Relaxed structures: Ta4MoSi3C8

In Ta4MoSi3C8, every Ta atom was replaced by V, Nb or Hf. Each began in the structure of Ta4MoSi3C8, and the atoms and the lattice relaxed within its symmetry.

Ta4MoSi3C8 (P3m1), relaxed in mBEEF (VASP):
{"group": "P3m1", "cell": {"a": 3.206, "c": 22.276}, "sites": [["C", "1a", 0, 0, 0.3646], ["C", "1a", 0, 0, 0.8737], ["C", "1b", "1/3", "2/3", 0.0076], ["C", "1b", "1/3", "2/3", 0.2536], ["C", "1b", "1/3", "2/3", 0.4981], ["C", "1b", "1/3", "2/3", 0.7626], ["C", "1c", "2/3", "1/3", 0.119], ["C", "1c", "2/3", "1/3", 0.63], ["Mo", "1a", 0, 0, 0.9691], ["Si", "1b", "1/3", "2/3", 0.0936], ["Si", "1b", "1/3", "2/3", 0.3403], ["Si", "1b", "1/3", "2/3", 0.8491], ["Ta", "1a", 0, 0, 0.4621], ["Ta", "1b", "1/3", "2/3", 0.5921], ["Ta", "1c", "2/3", "1/3", 0.2151], ["Ta", "1c", "2/3", "1/3", 0.7215]]}

V4MoSi3C8 (P3m1), relaxed in r2SCAN (VASP):
{"group": "P3m1", "cell": {"a": 3.119, "c": 21.29}, "sites": [["C", "1a", 0, 0, 0.3729], ["C", "1a", 0, 0, 0.867], ["C", "1b", "1/3", "2/3", 0.0099], ["C", "1b", "1/3", "2/3", 0.2557], ["C", "1b", "1/3", "2/3", 0.4994], ["C", "1b", "1/3", "2/3", 0.749], ["C", "1c", "2/3", "1/3", 0.1267], ["C", "1c", "2/3", "1/3", 0.6229], ["Mo", "1a", 0, 0, 0.9669], ["Si", "1b", "1/3", "2/3", 0.1006], ["Si", "1b", "1/3", "2/3", 0.3467], ["Si", "1b", "1/3", "2/3", 0.8397], ["V", "1a", 0, 0, 0.468], ["V", "1b", "1/3", "2/3", 0.5922], ["V", "1c", "2/3", "1/3", 0.2218], ["V", "1c", "2/3", "1/3", 0.7127]]}

Hf4MoSi3C8 (P3m1), relaxed in r2SCAN (VASP):
{"group": "P3m1", "cell": {"a": 3.317, "c": 22.507}, "sites": [["C", "1a", 0, 0, 0.3613], ["C", "1a", 0, 0, 0.8778], ["C", "1b", "1/3", "2/3", 0.0044], ["C", "1b", "1/3", "2/3", 0.2518], ["C", "1b", "1/3", "2/3", 0.4975], ["C", "1b", "1/3", "2/3", 0.7676], ["C", "1c", "2/3", "1/3", 0.1145], ["C", "1c", "2/3", "1/3", 0.6333], ["Hf", "1a", 0, 0, 0.4602], ["Hf", "1b", "1/3", "2/3", 0.5944], ["Hf", "1c", "2/3", "1/3", 0.2135], ["Hf", "1c", "2/3", "1/3", 0.729], ["Mo", "1a", 0, 0, 0.9698], ["Si", "1b", "1/3", "2/3", 0.0904], ["Si", "1b", "1/3", "2/3", 0.3362], ["Si", "1b", "1/3", "2/3", 0.8505]]}

Hf4MoSi3C8 (P3m1), relaxed in mBEEF (VASP):
{"group": "P3m1", "cell": {"a": 3.302, "c": 22.425}, "sites": [["C", "1a", 0, 0, 0.3614], ["C", "1a", 0, 0, 0.8773], ["C", "1b", "1/3", "2/3", 0.0048], ["C", "1b", "1/3", "2/3", 0.2519], ["C", "1b", "1/3", "2/3", 0.4974], ["C", "1b", "1/3", "2/3", 0.7672], ["C", "1c", "2/3", "1/3", 0.1149], ["C", "1c", "2/3", "1/3", 0.633], ["Hf", "1a", 0, 0, 0.4602], ["Hf", "1b", "1/3", "2/3", 0.5944], ["Hf", "1c", "2/3", "1/3", 0.2137], ["Hf", "1c", "2/3", "1/3", 0.7289], ["Mo", "1a", 0, 0, 0.9696], ["Si", "1b", "1/3", "2/3", 0.0906], ["Si", "1b", "1/3", "2/3", 0.3363], ["Si", "1b", "1/3", "2/3", 0.8504]]}

V4MoSi3C8 (P3m1), held on the lattice of Ta4MoSi3C8, spin-polarized, relaxed in PBEsol (VASP):
{"group": "P3m1", "cell": {"a": 3.207, "c": 22.333}, "sites": [["C", "1a", 0, 0, 0.3744], ["C", "1a", 0, 0, 0.8675], ["C", "1b", "1/3", "2/3", 0.007], ["C", "1b", "1/3", "2/3", 0.2555], ["C", "1b", "1/3", "2/3", 0.501], ["C", "1b", "1/3", "2/3", 0.748], ["C", "1c", "2/3", "1/3", 0.126], ["C", "1c", "2/3", "1/3", 0.6234], ["Mo", "1a", 0, 0, 0.9659], ["Si", "1b", "1/3", "2/3", 0.0996], ["Si", "1b", "1/3", "2/3", 0.3478], ["Si", "1b", "1/3", "2/3", 0.8395], ["V", "1a", 0, 0, 0.4696], ["V", "1b", "1/3", "2/3", 0.5934], ["V", "1c", "2/3", "1/3", 0.2213], ["V", "1c", "2/3", "1/3", 0.7121]]}
